Relaxed structures: HfZrO4

In HfZrO4, every Zr atom was replaced by Ti, Ge, Nb or Sn. Each began in the structure of HfZrO4, and the atoms and the lattice relaxed within its symmetry.

HfTiO4 (Pc), relaxed in PBEsol (VASP):
{"group": "Pc", "cell": {"a": 4.927, "b": 4.943, "c": 5.294, "beta": 96.83}, "sites": [["Hf", "2a", 0.7428, 0.2844, 0.9638], ["O", "2a", 0.0062, 0.4517, 0.2961], ["O", "2a", 0.3788, 0.0503, 0.8909], ["O", "2a", 0.5038, 0.4515, 0.6363], ["O", "2a", 0.8883, 0.0538, 0.663], ["Ti", "2a", 0.2062, 0.2186, 0.5499]]}

HfGeO4 (Pc), relaxed in PBEsol (VASP):
{"group": "Pc", "cell": {"a": 4.835, "b": 4.899, "c": 5.277, "beta": 96.33}, "sites": [["Ge", "2a", 0.212, 0.2178, 0.5559], ["Hf", "2a", 0.7407, 0.2806, 0.9708], ["O", "2a", 0.0042, 0.4391, 0.3118], ["O", "2a", 0.3796, 0.0376, 0.8698], ["O", "2a", 0.4973, 0.4518, 0.641], ["O", "2a", 0.8921, 0.0676, 0.6506]]}

HfNbO4 (Pc), relaxed in PBEsol (VASP):
{"group": "Pc", "cell": {"a": 4.999, "b": 4.944, "c": 5.155, "beta": 90.45}, "sites": [["Hf", "2a", 0.7408, 0.2674, 0.5361], ["Nb", "2a", 0.2402, 0.2708, 0.957], ["O", "2a", 0.379, 0.061, 0.638], ["O", "2a", 0.4859, 0.4578, 0.2591], ["O", "2a", 0.8913, 0.0735, 0.8689], ["O", "2a", 0.9889, 0.4477, 0.2408]]}

HfNbO4 (Pc), relaxed in r2SCAN (VASP) (doubtful: differences from other cells or methods may come from unequal k-meshes, smearings or other settings):
{"group": "Pc", "cell": {"a": 5.045, "b": 4.983, "c": 5.199, "beta": 90.27}, "sites": [["Hf", "2a", 0.7409, 0.2674, 0.5363], ["Nb", "2a", 0.2399, 0.2699, 0.9594], ["O", "2a", 0.3806, 0.0648, 0.6357], ["O", "2a", 0.4899, 0.4583, 0.2619], ["O", "2a", 0.8868, 0.07, 0.8653], ["O", "2a", 0.9879, 0.4503, 0.2413]]}

HfGeO4 (Pc), held on the lattice of HfZrO4, relaxed in PBEsol (VASP):
{"group": "Pc", "cell": {"a": 5.048, "b": 5.026, "c": 5.231, "beta": 90.19}, "sites": [["Ge", "2a", 0.2061, 0.2445, 0.5708], ["Hf", "2a", 0.7124, 0.2565, 0.9601], ["O", "2a", 0.0241, 0.4867, 0.3347], ["O", "2a", 0.3769, 0.0133, 0.855], ["O", "2a", 0.5116, 0.4417, 0.6379], ["O", "2a", 0.8949, 0.0582, 0.6415]]}
